Crystal record: La2Cu6P3 (P-62m)

The starting structure is a calculated one from the Alexandria database (agm003349727).

Method
We optimised the atoms and lattice with plane-wave r2SCAN in our DFT code, keeping the symmetry. We then ran the hybrid HSE06 (our DFT code) on the result. For comparison we relaxed it with PBEsol (our DFT code) and the machine-learned potential PET-OMat-S.

Computing times, on virtual CPUs of a shared AMD EPYC server
Method | k-points | One run
r2SCAN (our DFT code) | 5×5×8 | 58 s on 1 CPU
r2SCAN (VASP) | 5×5×8 | not given
PBEsol (our DFT code) | 5×5×8 | 39 s on 1 CPU
r2SCAN+SOC (our DFT code) | 5×5×8 | 92 s on 2 CPUs
HSE06 (our DFT code) | 5×5×8 | 69 s on 8 CPUs
PET-OMat-S | n/a | under 1 s on 1 CPU
One run is the wall time to compute the 11-atom cell from scratch, at fixed geometry with those k-points, plus any analysis of its bands, orbitals and charges, which differs between methods.

The formation energy's elemental references include orthorhombic P. HSE06 tends to make a metal's bands too wide and its moments too large, so a GGA is often nearer to measurement. The density of states is a broadened average over interpolated bands, and can be 20% or more from the value at the Fermi level itself.

Structure
data_La2Cu6P3
_symmetry_space_group_name_H-M 'P-62m'
_symmetry_Int_Tables_number 189
_cell_length_a 7.223
_cell_length_b 7.223
_cell_length_c 3.997
_cell_angle_alpha 90
_cell_angle_beta 90
_cell_angle_gamma 120
loop_
_atom_site_label
_atom_site_fract_x
_atom_site_fract_y
_atom_site_fract_z
P1 0 0.6381 0.5
Cu1 0 0.8062 0
Cu2 0 0.2796 0.5
La1 0.3333 0.6667 0

Properties
Property | r2SCAN | HSE06 | PBEsol | PET-OMat-S
Formation energy (eV/atom) | −0.658 | n/a | −0.627 | −0.621
Volume per atom (Å³) | 16.42 | n/a | 15.88 | 16.47
Bulk modulus (GPa) | n/a | n/a | 119 | 104
Density of states within 0.4 eV of E_F (states/eV per atom) | 0.40 | 0.34 | 0.40 | n/a
Shear modulus (GPa) | n/a | n/a | 59 | 56
Debye temperature from elasticity (K) | n/a | n/a | 381 | 371
Highest phonon at Γ (cm⁻¹) | n/a | n/a | 326 | 299

It has no band gap in r2SCAN. It has none in HSE06 either.

Stability
At 0 K, PBEsol finds no imaginary vibration at the zone centre.